Computed properties of Pt2In3Sn (R3m)

The starting structure is that of PtIn2 (Fm-3m), with 1/4 of the In replaced by Sn in one ordered arrangement.

How was it computed?
The geometry is from PBE (Quantum ESPRESSO, 50 Ry cutoff) under symmetry constraints. Values from the machine-learned potential PET-OMAD-S follow a separate relaxation.

Computing times, on virtual CPUs of a shared server
Method | k-points | One run
PBE (Quantum ESPRESSO) | 10×10×10 | 3.3 min on 8 CPUs
PET-OMAD-S | n/a | under 1 s on 1 CPU
One run is the wall time to compute the 6-atom cell from scratch, at fixed geometry with those k-points, plus any analysis of its bands, orbitals and charges, which differs between methods.

The density of states is a broadened average over interpolated bands, and can be 20% or more from the value at the Fermi level itself.

Where are the atoms?
The crystal is trigonal (R3m). Its primitive cell in fractional coordinates:
a, b, c = 4.599, 4.599, 7.959 Å; α, β, γ = 90°, 106.79°, 120°
In 0.7468 0.3734 0.1201
In 0.753 0.8765 0.6295
In 0.249 0.6245 0.8735
Sn 0.2511 0.1256 0.3767
Pt 0.0024 0.0012 0.0036
Pt 0.9977 0.4989 0.4966

What does the calculation predict?
Property | Method and value
Formation energy (eV/atom) | PBE gives −0.465, PET-OMAD-S gives −0.493
Bulk modulus (GPa) | PET-OMAD-S gives 99
Density of states within 0.4 eV of E_F (states/eV per atom) | PBE gives 0.39

What is known of its stability?
At 0 K, PET-OMAD-S finds no imaginary vibration in a supercell of 48 atoms.